Relaxed structures: RhPt5Pd4

Films of RhPt5Pd4 with (110) faces were cut to different thicknesses. Each has the bulk's composition, and bare surfaces. The in-plane lattice was held at the bulk's, and all atoms relaxed.

The (110) surface of RhPt5Pd4 (P4/mmm), 3.9 Å film, relaxed in r2SCAN:
20
Lattice="19.5956 0 0 0 3.9063 0 0 0 14.9421" pbc="T T F"
Pd 3.879 1.953 6.449
Pd 15.716 1.953 6.449
Pd 7.824 1.953 6.459
Pd 11.771 1.953 6.459
Pt 1.916 0 6.576
Pt 5.854 0 6.6
Pt 9.798 0 6.598
Pt 13.741 0 6.6
Pt 17.679 0 6.576
Rh 0 1.953 6.594
Rh 0 0 8.348
Pt 5.854 1.953 8.342
Pt 9.798 1.953 8.344
Pt 13.741 1.953 8.342
Pt 1.916 1.953 8.366
Pt 17.679 1.953 8.366
Pd 3.879 0 8.493
Pd 7.824 0 8.483
Pd 11.771 0 8.483
Pd 15.716 0 8.493

The (110) surface of RhPt5Pd4 (P4/mmm), 3.9 Å film, relaxed in PBEsol:
20
Lattice="19.4215 0 0 0 3.8841 0 0 0 14.9421" pbc="T T F"
Pd 3.856 1.942 6.471
Pd 7.759 1.942 6.478
Pd 11.663 1.942 6.478
Pd 15.565 1.942 6.471
Pt 1.904 0 6.578
Pt 5.809 0 6.596
Pt 9.711 0 6.596
Pt 13.612 0 6.596
Pt 17.517 0 6.578
Rh 0 1.942 6.594
Rh 0 0 8.348
Pt 5.809 1.942 8.346
Pt 9.711 1.942 8.346
Pt 13.612 1.942 8.346
Pt 1.904 1.942 8.364
Pt 17.517 1.942 8.364
Pd 3.856 0 8.471
Pd 7.759 0 8.465
Pd 11.663 0 8.465
Pd 15.565 0 8.471

The (110) surface of RhPt5Pd4 (P4/mmm), 5.8 Å film, relaxed in r2SCAN:
30
Lattice="19.5956 0 0 0 3.9063 0 0 0 16.8841" pbc="T T F"
Pd 3.863 1.953 6.428
Pd 7.82 1.953 6.428
Pd 11.776 1.953 6.428
Pd 15.732 1.953 6.428
Pt 1.874 0 6.584
Pt 5.861 0 6.602
Pt 9.798 0 6.605
Pt 13.734 0 6.602
Pt 17.721 0 6.584
Rh 0 1.953 6.61
Rh 0 0 8.442
Pd 3.883 0 8.442
Pd 7.833 0 8.442
Pd 11.763 0 8.442
Pd 15.712 0 8.442
Pt 1.961 1.953 8.442
Pt 5.847 1.953 8.442
Pt 9.798 1.953 8.442
Pt 13.748 1.953 8.442
Pt 17.635 1.953 8.442
Pt 1.874 0 10.3
Pt 5.861 0 10.282
Pt 9.798 0 10.279
Pt 13.734 0 10.282
Pt 17.721 0 10.3
Rh 0 1.953 10.274
Pd 3.863 1.953 10.456
Pd 7.82 1.953 10.456
Pd 11.776 1.953 10.456
Pd 15.732 1.953 10.456

The (110) surface of RhPt5Pd4 (P4/mmm), 5.8 Å film, relaxed in PBEsol:
30
Lattice="19.4215 0 0 0 3.8841 0 0 0 16.8841" pbc="T T F"
Pd 3.844 1.942 6.458
Pd 7.758 1.942 6.454
Pd 11.664 1.942 6.454
Pd 15.577 1.942 6.458
Pt 1.87 0 6.592
Pt 5.817 0 6.604
Pt 9.711 0 6.608
Pt 13.605 0 6.604
Pt 17.552 0 6.592
Rh 0 1.942 6.615
Rh 0 0 8.442
Pd 3.859 0 8.442
Pd 7.765 0 8.442
Pd 11.657 0 8.442
Pd 15.563 0 8.442
Pt 1.942 1.942 8.442
Pt 5.805 1.942 8.442
Pt 9.711 1.942 8.442
Pt 13.617 1.942 8.442
Pt 17.479 1.942 8.442
Pt 1.87 0 10.292
Pt 5.817 0 10.28
Pt 9.711 0 10.277
Pt 13.605 0 10.28
Pt 17.552 0 10.292
Rh 0 1.942 10.27
Pd 3.844 1.942 10.426
Pd 7.758 1.942 10.43
Pd 11.664 1.942 10.43
Pd 15.577 1.942 10.426
